Crystal record: CuHg2GaS4 (Ama2)

This crystal was built from CuHg2GaS4 (I-4) by rearranging the Cu and Hg atoms into a pattern of space group Ama2.

Structure relaxed by r2SCAN in the program VASP. Also run on that structure: the hybrid HSE06 (VASP). Relaxed separately: PBEsol (VASP).

Computing times, on virtual CPUs of a shared Intel Xeon server
Method | k-points | One run
r2SCAN (VASP) | 4×4×3 | not given
r2SCAN (GPAW) | 4×4×3 | 19 min on 8 CPUs
PBEsol (VASP) | 4×4×3 | not given
rSCAN (VASP) | 4×4×3 | not given
r2SCAN0 (VASP) | 2×2×2 | not given
HSE06 (VASP) | 2×2×2 | not given
One run is the wall time to compute the 16-atom cell from scratch, at fixed geometry with those k-points, plus any analysis of its bands, orbitals and charges, which differs between methods.

Spin-orbit coupling is left out of the properties listed below, though the crystal holds Hg. The formation energy's elemental references include the S8 molecule.

Property | Method and value
Band gap (eV) | r2SCAN gives 0.00, HSE06 gives 0.86, PBEsol gives 0.00
Formation energy (eV/atom) | r2SCAN gives −0.440, PBEsol gives −0.378
Volume per atom (Å³) | r2SCAN gives 22.01, PBEsol gives 21.54

It has no band gap in r2SCAN. r2SCAN0 typically makes a semiconductor's gap 0.7 eV too wide. The hybrid r2SCAN0 in the program VASP disagrees on the band gap, giving 1.71 eV.

At 0 K, the machine-learned potential SevenNet-l3i5 finds no imaginary vibration in a supercell of 64 atoms. In r2SCAN another ordering, of space group C2, lies 15 meV/atom lower.

The crystal is orthorhombic (Ama2). Its primitive cell in extended XYZ format, in Å:
16
Lattice="-2.8488 -2.8488 -5.5062 -2.8488 -2.8488 5.5062 -5.6135 5.6135 0" pbc="T T T"
S -4.288 -1.239 -1.477
S -7.009 1.653 4.202
S -1.292 -1.274 1.345
S -7.23 -1.599 1.345
S -7.265 1.397 -1.477
S -4.544 -1.495 4.202
S -4.648 -4.182 1.345
S -4.323 1.757 1.345
Cu -2.97 -2.728 5.402
Cu -5.777 0.079 5.402
Hg -5.777 0.079 0.174
Hg -2.97 -2.728 0.174
Hg -8.484 0.179 2.792
Hg -3.07 -0.021 2.792
Ga -5.8 -2.751 2.736
Ga -5.753 2.909 2.736